Relaxed structures from a DFT study of 3C-SiC (F-43m) with Al on 3.7% of the Si sites (1.8×10²¹ cm⁻³); periodic array of neutral dopants, at the undoped r2SCAN lattice

They can include metastable forms, forms that only their symmetry keeps from distorting, and reference structures, such as a clean host or a free molecule. Many lattices were held, and may come from another functional.

A doped cell (AlSi26C27), relaxed in r2SCAN on the undoped crystal's lattice:
{"group": "F-43m", "cell": {"a": 13.07}, "sites": [["Al", "4a", 0, 0, 0], ["C", "4c", 0.25, 0.25, 0.25], ["C", "16e", 0.0833, 0.0833, 0.5833], ["C", "16e", 0.087, 0.087, 0.913], ["C", "24g", 0.0832, 0.25, 0.75], ["C", "48h", 0.0833, 0.0833, 0.25], ["Si", "16e", 0.1666, 0.1666, 0.3334], ["Si", "16e", 0.1668, 0.1668, 0.6668], ["Si", "24f", 0, 0, 0.3331], ["Si", "48h", 0.0007, 0.1665, 0.8335]]}
